Relaxed structures: Sn2S3Se

Biaxial strain was applied to Sn2S3Se in the (0001) plane. Positive strain is tensile. Indices refer to the conventional cell of the ordered crystal (P3m1). The atoms and the rest of the lattice relaxed, so that the only stress is the imposed one.

Sn2S3Se (P3m1), +1% biaxial strain in the (0001) plane, relaxed in r2SCAN+D3(BJ) (VASP):
{"group": "P3m1", "cell": {"a": 3.737, "c": 23.894}, "sites": [["S", "1a", 0, 0, 0.2548], ["S", "1a", 0, 0, 0.4998], ["S", "1a", 0, 0, 0.7447], ["S", "1b", "1/3", "2/3", 0.3748], ["S", "1c", "2/3", "1/3", 0.1306], ["S", "1c", "2/3", "1/3", 0.6198], ["Se", "1a", 0, 0, 0.0035], ["Se", "1b", "1/3", "2/3", 0.8719], ["Sn", "1b", "1/3", "2/3", 0.0704], ["Sn", "1b", "1/3", "2/3", 0.5598], ["Sn", "1c", "2/3", "1/3", 0.3148], ["Sn", "1c", "2/3", "1/3", 0.8051]]}

Sn2S3Se (P3m1), +1% biaxial strain in the (0001) plane, relaxed in rev-vdW-DF2 (VASP):
{"group": "P3m1", "cell": {"a": 3.768, "c": 23.55}, "sites": [["S", "1a", 0, 0, 0.2528], ["S", "1a", 0, 0, 0.4979], ["S", "1a", 0, 0, 0.7432], ["S", "1b", "1/3", "2/3", 0.3765], ["S", "1c", "2/3", "1/3", 0.1323], ["S", "1c", "2/3", "1/3", 0.6216], ["Se", "1a", 0, 0, 0.0011], ["Se", "1b", "1/3", "2/3", 0.8744], ["Sn", "1b", "1/3", "2/3", 0.0702], ["Sn", "1b", "1/3", "2/3", 0.5598], ["Sn", "1c", "2/3", "1/3", 0.3148], ["Sn", "1c", "2/3", "1/3", 0.8054]]}

Sn2S3Se (P3m1), +2% biaxial strain in the (0001) plane, relaxed in r2SCAN+D3(BJ) (VASP):
{"group": "P3m1", "cell": {"a": 3.774, "c": 23.698}, "sites": [["S", "1a", 0, 0, 0.2549], ["S", "1a", 0, 0, 0.4998], ["S", "1a", 0, 0, 0.7447], ["S", "1b", "1/3", "2/3", 0.3748], ["S", "1c", "2/3", "1/3", 0.1307], ["S", "1c", "2/3", "1/3", 0.6196], ["Se", "1a", 0, 0, 0.0035], ["Se", "1b", "1/3", "2/3", 0.8719], ["Sn", "1b", "1/3", "2/3", 0.0704], ["Sn", "1b", "1/3", "2/3", 0.5597], ["Sn", "1c", "2/3", "1/3", 0.3149], ["Sn", "1c", "2/3", "1/3", 0.805]]}

Sn2S3Se (P3m1), +2% biaxial strain in the (0001) plane, relaxed in rev-vdW-DF2 (VASP):
{"group": "P3m1", "cell": {"a": 3.806, "c": 23.318}, "sites": [["S", "1a", 0, 0, 0.253], ["S", "1a", 0, 0, 0.4978], ["S", "1a", 0, 0, 0.7428], ["S", "1b", "1/3", "2/3", 0.3767], ["S", "1c", "2/3", "1/3", 0.1325], ["S", "1c", "2/3", "1/3", 0.6215], ["Se", "1a", 0, 0, 0.001], ["Se", "1b", "1/3", "2/3", 0.8743], ["Sn", "1b", "1/3", "2/3", 0.0703], ["Sn", "1b", "1/3", "2/3", 0.5598], ["Sn", "1c", "2/3", "1/3", 0.315], ["Sn", "1c", "2/3", "1/3", 0.8052]]}

Sn2S3Se (P3m1), +3% biaxial strain in the (0001) plane, relaxed in r2SCAN+D3(BJ) (VASP):
{"group": "P3m1", "cell": {"a": 3.811, "c": 23.495}, "sites": [["S", "1a", 0, 0, 0.255], ["S", "1a", 0, 0, 0.4998], ["S", "1a", 0, 0, 0.7447], ["S", "1b", "1/3", "2/3", 0.3748], ["S", "1c", "2/3", "1/3", 0.1307], ["S", "1c", "2/3", "1/3", 0.6196], ["Se", "1a", 0, 0, 0.0035], ["Se", "1b", "1/3", "2/3", 0.8719], ["Sn", "1b", "1/3", "2/3", 0.0705], ["Sn", "1b", "1/3", "2/3", 0.5597], ["Sn", "1c", "2/3", "1/3", 0.3149], ["Sn", "1c", "2/3", "1/3", 0.805]]}

Sn2S3Se (P3m1), +3% biaxial strain in the (0001) plane, relaxed in rev-vdW-DF2 (VASP):
{"group": "P3m1", "cell": {"a": 3.843, "c": 23.089}, "sites": [["S", "1a", 0, 0, 0.2529], ["S", "1a", 0, 0, 0.4976], ["S", "1a", 0, 0, 0.7427], ["S", "1b", "1/3", "2/3", 0.3768], ["S", "1c", "2/3", "1/3", 0.1327], ["S", "1c", "2/3", "1/3", 0.6215], ["Se", "1a", 0, 0, 0.0011], ["Se", "1b", "1/3", "2/3", 0.8744], ["Sn", "1b", "1/3", "2/3", 0.0705], ["Sn", "1b", "1/3", "2/3", 0.5597], ["Sn", "1c", "2/3", "1/3", 0.315], ["Sn", "1c", "2/3", "1/3", 0.8052]]}

Sn2S3Se (P3m1), +3% biaxial strain in the (0001) plane, other dimensions held, relaxed in r2SCAN+D3(BJ) (VASP):
{"group": "P3m1", "cell": {"a": 3.811, "c": 24.088}, "sites": [["S", "1a", 0, 0, 0.2556], ["S", "1a", 0, 0, 0.5013], ["S", "1a", 0, 0, 0.7467], ["S", "1b", "1/3", "2/3", 0.3728], ["S", "1c", "2/3", "1/3", 0.1292], ["S", "1c", "2/3", "1/3", 0.6185], ["Se", "1a", 0, 0, 0.0049], ["Se", "1b", "1/3", "2/3", 0.871], ["Sn", "1b", "1/3", "2/3", 0.0703], ["Sn", "1b", "1/3", "2/3", 0.5599], ["Sn", "1c", "2/3", "1/3", 0.3142], ["Sn", "1c", "2/3", "1/3", 0.8056]]}

Sn2S3Se (P3m1), +3% biaxial strain in the (0001) plane, other dimensions held, relaxed in rev-vdW-DF2 (VASP):
{"group": "P3m1", "cell": {"a": 3.843, "c": 23.767}, "sites": [["S", "1a", 0, 0, 0.2539], ["S", "1a", 0, 0, 0.4994], ["S", "1a", 0, 0, 0.7449], ["S", "1b", "1/3", "2/3", 0.3745], ["S", "1c", "2/3", "1/3", 0.131], ["S", "1c", "2/3", "1/3", 0.6201], ["Se", "1a", 0, 0, 0.0028], ["Se", "1b", "1/3", "2/3", 0.8732], ["Sn", "1b", "1/3", "2/3", 0.0703], ["Sn", "1b", "1/3", "2/3", 0.5598], ["Sn", "1c", "2/3", "1/3", 0.3143], ["Sn", "1c", "2/3", "1/3", 0.8058]]}
